Relaxed structures: AgInO2

Films of AgInO2 with (11-20) faces were cut to different thicknesses. Each has the bulk's composition, and bare surfaces. The in-plane lattice was held at the bulk's, and all atoms relaxed.

The (11-20) surface of AgInO2 (R-3m), 9.8 Å film, relaxed in PBEsol:
24
Lattice="6.5517 0 0 -1.6449 5.4429 0 0 0 21.2071" pbc="T T F"
O 3.797 1.946 6.481
O 1.11 3.497 6.481
In 3.276 0 6.673
Ag -0.822 2.721 6.733
In 2.453 2.721 8.023
O 1.936 0.629 8.209
O 2.97 4.814 8.209
Ag 0 0 8.305
O 3.753 2.119 9.735
O 1.154 3.324 9.735
Ag -0.822 2.721 9.751
In 3.276 0 9.852
In 2.453 2.721 11.355
Ag 0 0 11.456
O 1.976 0.603 11.472
O 2.93 4.84 11.472
Ag -0.822 2.721 12.902
O 3.793 2.093 12.998
O 1.114 3.35 12.998
In 3.276 0 13.184
Ag 0 0 14.474
In 2.453 2.721 14.535
O 1.932 0.775 14.726
O 2.975 4.667 14.726
